Relaxed structures: In4AlP3As2

In In4AlP3As2, one As atom in 6 was replaced by Si, Ge or Se. All runs used one cell of 30 atoms, in which the atoms and the lattice relaxed.

In4AlP3As2 (Cm), relaxed in r2SCAN:
{"group": "Cm", "cell": {"a": 7.218, "b": 20.873, "c": 4.16, "beta": 125.18}, "sites": [["Al", "2a", 0.4956, 0.5, 0.9955], ["As", "4b", 0.24, 0.0951, 0.24], ["In", "4b", 0.0099, 0.4035, 0.0099], ["In", "4b", 0.4934, 0.2994, 0.9934], ["P", "2a", 0.2814, 0.5, 0.2814], ["P", "4b", 0.2432, 0.3003, 0.2432]]}

In4AlP3As2 (Cm), relaxed in PBEsol:
{"group": "Cm", "cell": {"a": 7.189, "b": 20.79, "c": 4.146, "beta": 125.2}, "sites": [["Al", "2a", 0.4947, 0.5, 0.9947], ["As", "4b", 0.2402, 0.0953, 0.2403], ["In", "4b", 0.0102, 0.4035, 0.0102], ["In", "4b", 0.4933, 0.2991, 0.9932], ["P", "2a", 0.2809, 0.5, 0.2808], ["P", "4b", 0.2435, 0.3003, 0.2435]]}

In4AlP3As2 (Cm), relaxed in r2SCAN+SOC:
{"group": "Cm", "cell": {"a": 7.216, "b": 20.868, "c": 4.158, "beta": 125.18}, "sites": [["Al", "2a", 0.4955, 0.5, 0.9955], ["As", "4b", 0.24, 0.0951, 0.24], ["In", "4b", 0.0099, 0.4035, 0.0099], ["In", "4b", 0.4935, 0.2994, 0.9934], ["P", "2a", 0.2812, 0.5, 0.2812], ["P", "4b", 0.2433, 0.3003, 0.2433]]}

Si substituting for As in In4AlP3As2 (Cm), 1 in 6, relaxed in r2SCAN:
30
Lattice="-4.1553 0.006 -5.9171 -8.2877 -0.0056 5.901 2.0774 10.4329 2.9483" pbc="T T T"
In -6.228 2.021 -3.016
Al -2.072 10.437 -2.94
As -8.309 1.985 -1.429
As -4.147 1.978 -1.427
P -4.142 6.249 -1.449
In -4.148 8.408 -0.087
In -8.304 4.193 0.023
In -4.146 4.18 0.032
In 0.014 4.204 0.039
P -2.079 -0.001 1.304
P -10.369 4.163 1.519
P -6.228 4.164 1.507
P -2.071 4.163 1.514
As -6.235 8.441 1.512
As -2.062 8.444 1.512
In -10.351 2.008 2.883
In -6.223 2.004 2.881
In -10.362 6.315 2.922
In -6.227 6.245 2.985
In -2.059 6.253 2.982
Al -6.215 10.429 2.963
Al -2.064 10.424 2.967
P -8.289 10.429 4.232
P -4.138 10.421 4.229
As -8.29 1.99 4.492
P -8.311 6.257 4.456
P -4.141 6.265 4.459
In -8.21 8.414 5.839
In -4.206 8.415 5.854
Si -6.22 8.457 7.448

Si substituting for As in In4AlP3As2 (Cm), 1 in 6, relaxed in PBEsol:
30
Lattice="-4.1374 0.0056 -5.8955 -8.2518 -0.0097 5.8792 2.0721 10.3891 2.9354" pbc="T T T"
In -6.202 2.011 -3.009
Al -2.059 10.39 -2.928
As -8.274 1.98 -1.424
As -4.128 1.973 -1.423
P -4.121 6.221 -1.447
In -4.128 8.369 -0.089
In -8.267 4.18 0.022
In -4.128 4.165 0.032
In 0.017 4.192 0.038
P -2.068 -0.003 1.303
P -10.323 4.143 1.513
P -6.2 4.143 1.501
P -2.06 4.144 1.507
As -6.207 8.397 1.501
As -2.047 8.401 1.499
In -10.304 1.996 2.868
In -6.198 1.993 2.866
In -10.317 6.282 2.91
In -6.198 6.214 2.974
In -2.048 6.223 2.97
Al -6.184 10.38 2.955
Al -2.05 10.377 2.957
P -8.249 10.38 4.219
P -4.115 10.373 4.215
P -8.275 6.229 4.437
P -4.121 6.239 4.44
As -8.254 1.982 4.478
In -8.169 8.374 5.813
In -4.188 8.378 5.83
Si -6.189 8.413 7.418

Si substituting for As in In4AlP3As2 (Cm), 1 in 6, relaxed in r2SCAN+SOC:
30
Lattice="-4.1499 0.0032 -5.9188 -8.2796 -0.0056 5.9045 2.077 10.4328 2.9523" pbc="T T T"
In -6.221 2.019 -3.018
Al -2.067 10.431 -2.938
As -8.299 1.984 -1.427
As -4.142 1.978 -1.425
P -4.136 6.248 -1.447
In -4.142 8.406 -0.083
In -8.295 4.192 0.025
In -4.141 4.18 0.033
In 0.015 4.203 0.038
P -2.077 0.001 1.306
P -10.357 4.161 1.523
P -6.22 4.162 1.51
P -2.067 4.164 1.517
As -6.227 8.439 1.516
As -2.057 8.443 1.516
In -10.34 2.005 2.884
In -6.217 2.003 2.881
In -10.351 6.311 2.925
In -6.219 6.244 2.988
In -2.056 6.253 2.985
Al -6.207 10.426 2.969
Al -2.06 10.423 2.972
P -8.277 10.427 4.241
P -4.132 10.42 4.236
As -8.281 1.99 4.498
P -8.301 6.256 4.46
P -4.135 6.264 4.463
In -8.2 8.41 5.845
In -4.202 8.413 5.859
Si -6.212 8.456 7.456

Ge substituting for As in In4AlP3As2 (Cm), 1 in 6, relaxed in r2SCAN:
30
Lattice="-4.1572 0.0053 -5.9231 -8.2923 -0.0045 5.9076 2.0779 10.4432 2.9527" pbc="T T T"
Al -4.153 0.027 -5.881
In -6.233 2.025 -3.016
As -8.314 1.988 -1.431
As -4.149 1.983 -1.429
P -4.148 6.254 -1.444
In -4.149 8.417 -0.083
In -8.308 4.197 0.024
In -4.15 4.183 0.036
In 0.015 4.208 0.043
P -10.37 0.002 1.285
P -2.082 0.002 1.31
P -10.374 4.16 1.52
P -6.232 4.166 1.509
P -2.072 4.167 1.516
As -6.239 8.449 1.515
As -2.063 8.453 1.518
In -10.356 2.009 2.891
In -6.227 2.005 2.884
In -10.369 6.297 2.939
In -6.23 6.25 2.985
In -2.058 6.257 2.984
Al -6.22 10.44 2.964
Al -2.063 10.439 2.969
P -4.14 10.436 4.23
As -8.293 1.999 4.497
P -8.312 6.258 4.462
P -4.143 6.266 4.459
In -8.233 8.422 5.83
In -4.193 8.421 5.842
Ge -6.224 8.472 7.468

Ge substituting for As in In4AlP3As2 (Cm), 1 in 6, relaxed in PBEsol:
30
Lattice="-4.1439 0.0057 -5.8992 -8.2624 -0.005 5.8813 2.0714 10.3987 2.94" pbc="T T T"
Al -4.14 0.028 -5.851
In -6.213 2.018 -3.006
As -8.288 1.986 -1.427
As -4.135 1.98 -1.426
P -4.134 6.228 -1.442
In -4.135 8.379 -0.084
In -8.279 4.185 0.023
In -4.136 4.169 0.037
In 0.016 4.195 0.044
P -10.334 0.002 1.281
P -2.074 0.001 1.309
P -10.338 4.143 1.511
P -6.211 4.147 1.501
P -2.064 4.148 1.507
As -6.22 8.407 1.503
As -2.053 8.411 1.505
In -10.318 2.001 2.874
In -6.205 1.996 2.868
In -10.333 6.266 2.926
In -6.208 6.22 2.973
In -2.05 6.227 2.971
Al -6.196 10.395 2.954
Al -2.054 10.393 2.959
P -4.124 10.39 4.213
P -8.284 6.233 4.439
P -4.128 6.241 4.437
As -8.264 1.995 4.476
In -8.202 8.386 5.801
In -4.179 8.385 5.815
Ge -6.202 8.433 7.434

Ge substituting for As in In4AlP3As2 (Cm), 1 in 6, relaxed in r2SCAN+SOC:
30
Lattice="-4.1543 0.0022 -5.9232 -8.287 -0.0037 5.9081 2.0784 10.4423 2.9569" pbc="T T T"
Al -4.149 0.021 -5.88
In -6.228 2.023 -3.016
As -8.308 1.986 -1.429
As -4.145 1.983 -1.427
P -4.145 6.253 -1.442
In -4.145 8.414 -0.079
In -8.302 4.194 0.025
In -4.146 4.182 0.037
In 0.015 4.206 0.043
P -10.363 0.002 1.288
P -2.081 0.004 1.311
P -10.366 4.159 1.522
P -6.227 4.165 1.511
P -2.069 4.167 1.518
As -6.234 8.447 1.518
As -2.06 8.452 1.521
In -10.349 2.007 2.891
In -6.222 2.004 2.884
In -10.362 6.292 2.94
In -6.225 6.248 2.988
In -2.056 6.256 2.986
Al -6.214 10.437 2.969
Al -2.06 10.437 2.974
P -4.136 10.434 4.235
As -8.287 1.999 4.499
P -8.306 6.257 4.463
P -4.139 6.265 4.461
In -8.225 8.417 5.834
In -4.19 8.419 5.846
Ge -6.219 8.473 7.473

Se substituting for As in In4AlP3As2 (Cm), 1 in 6, relaxed in r2SCAN:
30
Lattice="-4.1802 0.0026 -5.9493 -8.3101 -0.0015 5.9138 2.0891 10.5078 2.9707" pbc="T T T"
Al -4.187 0.047 -5.902
In -6.245 2.031 -3.053
In -2.087 6.194 -2.858
As -8.33 2.002 -1.452
As -4.173 2.004 -1.435
P -4.188 6.319 -1.438
In -4.153 8.491 -0.07
In -0.08 8.489 -0.116
Al -8.33 0.016 -0.014
Al -4.16 0.02 0.009
In -8.312 4.21 0.01
In -4.163 4.212 0.028
In -0.005 4.197 0.047
P -10.412 0.01 1.257
P -6.255 0.023 1.271
P -10.404 4.196 1.485
P -6.246 4.199 1.509
P -2.087 4.196 1.522
As -6.247 8.518 1.536
As -2.083 8.514 1.564
In -10.404 2.033 2.877
In -6.225 2.039 2.89
In -6.228 6.288 2.967
In -2.072 6.278 2.996
P 0.007 10.502 4.263
As -8.317 1.99 4.482
P -8.29 6.299 4.485
P -4.166 6.298 4.481
In -4.058 8.487 5.786
Se -6.22 8.518 7.481

Se substituting for As in In4AlP3As2 (Cm), 1 in 6, relaxed in PBEsol:
30
Lattice="-4.1632 0.0025 -5.9208 -8.2815 -0.0012 5.889 2.0806 10.4665 2.9566" pbc="T T T"
Al -4.169 0.044 -5.871
In -6.22 2.022 -3.042
In -2.079 6.17 -2.846
As -8.297 2 -1.445
As -4.158 2.002 -1.428
P -4.173 6.297 -1.432
In -4.139 8.457 -0.07
In -0.081 8.455 -0.113
Al -8.298 0.016 -0.006
Al -4.146 0.021 0.017
In -8.282 4.197 0.014
In -4.147 4.202 0.027
In -0.008 4.185 0.046
P -10.371 0.01 1.26
P -6.232 0.023 1.273
P -10.367 4.178 1.478
P -6.222 4.181 1.501
P -2.081 4.178 1.514
As -6.223 8.479 1.532
As -2.078 8.475 1.56
In -10.369 2.027 2.864
In -6.202 2.032 2.876
In -2.067 6.249 2.985
In -6.206 6.258 2.955
P 0.006 10.46 4.247
As -8.287 1.989 4.46
P -8.26 6.277 4.465
P -4.153 6.273 4.461
In -4.047 8.452 5.762
Se -6.199 8.475 7.444

Se substituting for As in In4AlP3As2 (Cm), 1 in 6, relaxed in r2SCAN+SOC:
30
Lattice="-4.1828 0.0032 -5.9497 -8.3075 -0.0026 5.9088 2.091 10.5015 2.9696" pbc="T T T"
Al -4.189 0.048 -5.901
In -6.246 2.031 -3.055
In -2.087 6.191 -2.858
As -8.332 2.001 -1.457
As -4.173 2.003 -1.438
P -4.188 6.315 -1.441
In -4.152 8.486 -0.072
Al -8.33 0.015 -0.018
Al -4.16 0.019 0.007
In -8.312 4.207 0.006
In -4.162 4.21 0.027
In -0.003 4.195 0.047
P -10.412 0.01 1.252
P -6.256 0.022 1.268
P -10.404 4.192 1.48
P -6.246 4.196 1.504
P -2.086 4.193 1.519
As -6.247 8.512 1.531
As -2.081 8.508 1.56
In -10.401 2.032 2.872
In -6.224 2.037 2.886
In -6.226 6.283 2.962
In -2.07 6.274 2.994
P 0.009 10.496 4.261
As -8.315 1.989 4.476
P -8.289 6.294 4.479
P -4.165 6.294 4.477
In -8.385 8.481 5.792
In -4.054 8.481 5.781
Se -6.216 8.511 7.475
